Relaxed structures: TiRu

Films of TiRu with (110) faces were cut to different thicknesses. Each has the bulk's composition, and bare surfaces. The in-plane lattice was held at the bulk's, and all atoms relaxed.

The (110) surface of TiRu (Pm-3m), 6.5 Å film, relaxed in r2SCAN (VASP):
6
Lattice="3.0696 0 0 0 4.3411 0 0 0 17.3048" pbc="T T F"
Ti 0 2.171 6.489
Ru 1.535 0 6.593
Ti 0 0 8.652
Ru 1.535 2.171 8.652
Ru 1.535 0 10.712
Ti 0 2.171 10.816

The (110) surface of TiRu (Pm-3m), 10.8 Å film, relaxed in r2SCAN (VASP):
10
Lattice="3.0696 0 0 0 4.3411 0 0 0 21.6095" pbc="T T F"
Ti 0 2.171 6.45
Ru 1.535 0 6.604
Ti 0 0 8.61
Ru 1.535 2.171 8.646
Ru 1.535 0 10.805
Ti 0 2.171 10.805
Ti 0 0 13
Ru 1.535 2.171 12.964
Ru 1.535 0 15.005
Ti 0 2.171 15.16
